Crystal record: Ba2Cu2STeSe (Cm)

This crystal was built from Ba2Cu2SSe2 (C2/m) by replacing 50% of the Se by Te in an ordered pattern.

Method
Structure relaxed by r2SCAN in our DFT code. Also run on that structure: the hybrid HSE06 (our DFT code). Relaxed separately: PBEsol (our DFT code).

Computing times, on virtual CPUs of a shared AMD EPYC server
Method | k-points | One run
r2SCAN (our DFT code) | 6×6×4 | 90 s on 1 CPU
PBEsol (our DFT code) | 6×6×4 | 57 s on 1 CPU
MS2 (GPAW) | 6×6×4 | not given
HLE17 (VASP) | 6×6×4 | not given
HSE06 (our DFT code) | 4×4×2 | 93 s on 1 CPU
LC-ωPBE (our DFT code) | 4×4×2 | 2.7 min on 1 CPU
One run is the wall time to compute the 7-atom cell from scratch, at fixed geometry with those k-points, plus any analysis of its bands, orbitals and charges, which differs between methods.

Spin-orbit coupling is left out of the properties listed below, though the crystal holds Te. The formation energy's elemental references include the S8 molecule.

Properties
Band gap (eV): r2SCAN gives 1.22, HSE06 gives 1.83, PBEsol gives 0.83
Formation energy (eV/atom): r2SCAN gives −1.350, PBEsol gives −1.178
Volume per atom (Å³): r2SCAN gives 26.13, PBEsol gives 24.90
Bulk modulus (GPa): PBEsol gives 50
Shear modulus (GPa): PBEsol gives 24
Debye temperature from elasticity (K): PBEsol gives 226

In r2SCAN the gap is nearly direct; the valence edge is mainly Cu d and Te p. LC-ωPBE typically makes a semiconductor's gap 4.5 eV too wide. The hybrid LC-ωPBE in our DFT code disagrees on the band gap, giving 6.28 eV.

Stability
At 0 K, r2SCAN finds no imaginary vibration at the zone centre. Its r2SCAN energy of mixing from Ba2Cu2SSe2 and Ba2Cu2STe2 in the C2/m structure is +8 meV/atom.

Structure
data_Ba2Cu2STeSe
_symmetry_space_group_name_H-M 'Cm'
_symmetry_Int_Tables_number 8
_cell_length_a 12.59
_cell_length_b 4.278
_cell_length_c 7.942
_cell_angle_alpha 90
_cell_angle_beta 121.24
_cell_angle_gamma 90
loop_
_atom_site_label
_atom_site_fract_x
_atom_site_fract_y
_atom_site_fract_z
S1 0.9996 0 0.9928
Cu1 0.2111 0 0.0845
Cu2 0.796 0 0.9498
Te1 0.1858 0 0.722
Se1 0.8143 0 0.278
Ba1 0.448 0 0.6841
Ba2 0.5451 0 0.2888